Relaxed structures: SrO4Cl2

Sheets with different numbers of (010) layers were taken from layered SrO4Cl2, stacked as in the bulk. Each sheet stands free in vacuum, and its atoms and in-plane lattice relaxed.

SrO4Cl2 (Ccce), relaxed in HSE06+D3 (VASP):
{"group": "Ccce", "origin": 2, "cell": {"a": 5.956, "b": 13.08, "c": 5.923}, "sites": [["Cl", "8f", 0, 0.0815, 0.75], ["O", "16i", 0.1525, 0.1489, 0.5992], ["Sr", "4a", 0, 0.25, 0.25]]}

SrO4Cl2 (Ccce), relaxed in rev-vdW-DF2 (VASP):
{"group": "Ccce", "origin": 2, "cell": {"a": 5.975, "b": 12.459, "c": 5.941}, "sites": [["Cl", "8f", 0, 0.0726, 0.75], ["O", "16i", 0.1574, 0.1446, 0.5957], ["Sr", "4a", 0, 0.25, 0.25]]}

SrO4Cl2 (Ccce), relaxed in r2SCAN+D3(BJ) (VASP):
{"group": "Ccce", "origin": 2, "cell": {"a": 5.952, "b": 12.339, "c": 5.909}, "sites": [["Cl", "8f", 0, 0.0719, 0.75], ["O", "16i", 0.1562, 0.144, 0.5975], ["Sr", "4a", 0, 0.25, 0.25]]}

SrO4Cl2 (Ccce), relaxed in PBEsol+D3 (SIESTA):
{"group": "Ccce", "origin": 2, "cell": {"a": 5.946, "b": 12.118, "c": 5.922}, "sites": [["Cl", "8f", 0, 0.0705, 0.75], ["O", "16i", 0.1603, 0.1438, 0.593], ["Sr", "4a", 0, 0.25, 0.25]]}

A sheet of SrO4Cl2 (Ccce), 1 layer, relaxed in HSE06+D3 (VASP):
14
Lattice="5.9412 0 0 0 5.9412 0 0 0 17.4213" pbc="T T F"
Cl 0 0 6.501
Cl 2.971 2.971 6.501
O 0.9 0.9 7.384
O 3.871 2.071 7.384
O 2.071 3.871 7.384
O 5.041 5.041 7.384
Sr 2.971 0 8.711
Sr 0 2.971 8.711
O 5.041 0.9 10.037
O 2.071 2.071 10.037
O 3.871 3.871 10.037
O 0.9 5.041 10.037
Cl 0 0 10.92
Cl 2.971 2.971 10.92

A sheet of SrO4Cl2 (Ccce), 1 layer, relaxed in rev-vdW-DF2 (VASP):
14
Lattice="5.9649 0 0 0 5.965 0 0 0 17.4213" pbc="T T F"
Cl 0 0 6.502
Cl 2.982 2.982 6.502
O 0.927 0.927 7.397
O 3.91 2.055 7.397
O 2.055 3.91 7.397
O 5.038 5.038 7.397
Sr 2.982 0 8.711
Sr 0 2.982 8.711
O 5.038 0.927 10.024
O 2.055 2.055 10.024
O 3.91 3.91 10.024
O 0.927 5.038 10.024
Cl 0 0 10.919
Cl 2.982 2.982 10.919

A sheet of SrO4Cl2 (Ccce), 1 layer, relaxed in r2SCAN+D3(BJ) (VASP):
14
Lattice="5.9339 0 0 0 5.9339 0 0 0 17.4213" pbc="T T F"
Cl 0 0 6.509
Cl 2.967 2.967 6.509
O 0.915 0.915 7.398
O 3.882 2.052 7.398
O 2.052 3.882 7.398
O 5.019 5.019 7.398
Sr 2.967 0 8.711
Sr 0 2.967 8.711
O 5.019 0.915 10.024
O 2.052 2.052 10.024
O 3.882 3.882 10.024
O 0.915 5.019 10.024
Cl 0 0 10.912
Cl 2.967 2.967 10.912

A sheet of SrO4Cl2 (Ccce), 1 layer, relaxed in PBEsol+D3 (SIESTA):
14
Lattice="5.9595 0 0 0 5.9595 0 0 0 17.4213" pbc="T T F"
Cl 0 0 6.552
Cl 2.98 2.98 6.552
O 0.945 0.945 7.433
O 3.925 2.035 7.433
O 2.035 3.925 7.433
O 5.014 5.014 7.433
Sr 2.98 0 8.711
Sr 0 2.98 8.711
O 5.014 0.945 9.988
O 2.035 2.035 9.988
O 3.925 3.925 9.988
O 0.945 5.014 9.988
Cl 0 0 10.87
Cl 2.98 2.98 10.87

A sheet of SrO4Cl2 (Ccce), 2 layers, relaxed in HSE06+D3 (VASP):
28
Lattice="5.9456 0 0 0 5.9288 0 0 0 23.6512" pbc="T T F"
Cl 0 0 6.292
Cl 2.973 2.964 6.292
O 0.901 0.899 7.175
O 3.874 2.065 7.175
O 2.072 3.864 7.175
O 5.045 5.03 7.175
Sr 2.973 0 8.503
Sr 0 2.964 8.503
O 5.039 0.895 9.83
O 2.066 2.07 9.83
O 3.88 3.859 9.83
O 0.907 5.034 9.83
Cl 0 0 10.713
Cl 2.973 2.964 10.713
Cl 2.973 0 12.938
Cl 0 2.964 12.938
O 3.88 0.895 13.821
O 0.907 2.07 13.821
O 5.039 3.859 13.821
O 2.066 5.034 13.821
Sr 0 0 15.149
Sr 2.973 2.964 15.149
O 2.072 0.899 16.476
O 5.045 2.065 16.476
O 0.901 3.864 16.476
O 3.874 5.03 16.476
Cl 2.973 0 17.359
Cl 0 2.964 17.359

A sheet of SrO4Cl2 (Ccce), 2 layers, relaxed in rev-vdW-DF2 (VASP):
28
Lattice="5.964 0 0 0 5.9445 0 0 0 23.6512" pbc="T T F"
Cl 0 0 6.444
Cl 2.982 2.972 6.444
O 0.928 0.925 7.34
O 3.91 2.047 7.34
O 2.054 3.898 7.34
O 5.036 5.019 7.34
Sr 2.982 0 8.656
Sr 0 2.972 8.656
O 5.026 0.918 9.978
O 2.044 2.054 9.978
O 3.92 3.89 9.978
O 0.938 5.026 9.978
Cl 0 0 10.877
Cl 2.982 2.972 10.877
Cl 2.982 0 12.774
Cl 0 2.972 12.774
O 3.92 0.918 13.673
O 0.938 2.054 13.673
O 5.026 3.89 13.673
O 2.044 5.026 13.673
Sr 0 0 14.995
Sr 2.982 2.972 14.995
O 2.054 0.925 16.311
O 5.036 2.047 16.311
O 0.928 3.898 16.311
O 3.91 5.019 16.311
Cl 2.982 0 17.207
Cl 0 2.972 17.207

A sheet of SrO4Cl2 (Ccce), 2 layers, relaxed in r2SCAN+D3(BJ) (VASP):
28
Lattice="5.9351 0 0 0 5.9104 0 0 0 23.6512" pbc="T T F"
Cl 0 0 6.478
Cl 2.968 2.955 6.478
O 0.916 0.912 7.367
O 3.884 2.043 7.367
O 2.052 3.868 7.367
O 5.019 4.998 7.367
Sr 2.968 0 8.683
Sr 0 2.955 8.683
O 5.009 0.903 10.002
O 2.041 2.052 10.002
O 3.894 3.858 10.002
O 0.926 5.008 10.002
Cl 0 0 10.894
Cl 2.968 2.955 10.894
Cl 2.968 0 12.758
Cl 0 2.955 12.758
O 3.894 0.903 13.649
O 0.926 2.052 13.649
O 5.009 3.858 13.649
O 2.041 5.008 13.649
Sr 0 0 14.968
Sr 2.968 2.955 14.968
O 2.052 0.912 16.284
O 5.019 2.043 16.284
O 0.916 3.868 16.284
O 3.884 4.998 16.284
Cl 2.968 0 17.174
Cl 0 2.955 17.174

A sheet of SrO4Cl2 (Ccce), 2 layers, relaxed in PBEsol+D3 (SIESTA):
28
Lattice="5.9523 0 0 0 5.9402 0 0 0 23.6512" pbc="T T F"
Cl 0 0 6.632
Cl 2.976 2.97 6.632
O 0.944 0.944 7.514
O 3.921 2.026 7.514
O 2.032 3.914 7.514
O 5.008 4.996 7.514
Sr 2.976 0 8.795
Sr 0 2.97 8.795
O 4.999 0.931 10.08
O 2.023 2.039 10.08
O 3.93 3.901 10.08
O 0.954 5.009 10.08
Cl 0 0 10.968
Cl 2.976 2.97 10.968
Cl 2.976 0 12.683
Cl 0 2.97 12.683
O 3.93 0.931 13.571
O 0.954 2.039 13.571
O 4.999 3.901 13.571
O 2.023 5.009 13.571
Sr 0 0 14.856
Sr 2.976 2.97 14.856
O 2.032 0.944 16.137
O 5.008 2.026 16.137
O 0.944 3.914 16.137
O 3.921 4.996 16.137
Cl 2.976 0 17.019
Cl 0 2.97 17.019
